HfZrZn4 (Immm)

The starting structure is a calculated one from the Alexandria database (agm005763672).

Method
We optimised the atoms and lattice with plane-wave r2SCAN in our DFT code, keeping the symmetry. We then ran the hybrid HSE06 (our DFT code) on the result. For comparison we relaxed it with PBEsol (our DFT code) and the machine-learned potential PET-OMAD-S.

Computing times, on virtual CPUs of a shared AMD EPYC server
Method | k-points | One run
r2SCAN (our DFT code) | 11×11×11 | 2.1 min on 1 CPU
r2SCAN (VASP) | 11×11×11 | not given
PBEsol (our DFT code) | 11×11×11 | 58 s on 1 CPU
OFR2 (VASP) | 11×11×11 | not given
r2SCAN+SOC (our DFT code) | 11×11×11 | 2.2 min on 2 CPUs
HISS (our DFT code) | 10×10×10 | 52 s on 12 CPUs
HSE06 (our DFT code) | 10×10×10 | 50 s on 12 CPUs
PET-OMAD-S | n/a | under 1 s on 1 CPU
One run is the wall time to compute the 6-atom cell from scratch, at fixed geometry with those k-points, plus any analysis of its bands, orbitals and charges, which differs between methods.

HSE06 tends to make a metal's bands too wide and its moments too large, so a GGA is often nearer to measurement. The density of states is a broadened average over interpolated bands, and can be 20% or more from the value at the Fermi level itself.

Structure
{"space_group": "Immm (No. 71)", "abc_angstrom": [4.269, 6.368, 7.397], "angles": [90, 90, 90], "sites": [["Zn", "8l", 0, 0.2582, 0.3333], ["Zr", "2d", 0, 0.5, 0], ["Hf", "2a", 0, 0, 0]]}

Stability
At 0 K, PBEsol finds no imaginary vibration at the zone centre, though PET-OMAD-S finds it unstable, with imaginary vibration in a supercell of 48 atoms (down to 57i cm⁻¹).

Properties
Property | Method and value
Formation energy (eV/atom) | r2SCAN gives −0.313, PBEsol gives −0.286, PET-OMAD-S gives −0.295
Volume per atom (Å³) | r2SCAN gives 16.76, PBEsol gives 16.40, PET-OMAD-S gives 16.30
Bulk modulus (GPa) | PBEsol gives 120, PET-OMAD-S gives 106
Density of states at E_F (states/eV per atom) | r2SCAN gives 0.60, HSE06 gives 0.48, PBEsol gives 0.70
Shear modulus (GPa) | PBEsol gives 71, PET-OMAD-S gives 58
Debye temperature from elasticity (K) | PBEsol gives 367, PET-OMAD-S gives 331
Highest phonon at Γ (cm⁻¹) | PBEsol gives 246, PET-OMAD-S gives 239

It has no band gap in r2SCAN, and the states at the Fermi level are mainly Zr d and Hf d. It has none in HISS or HSE06 either.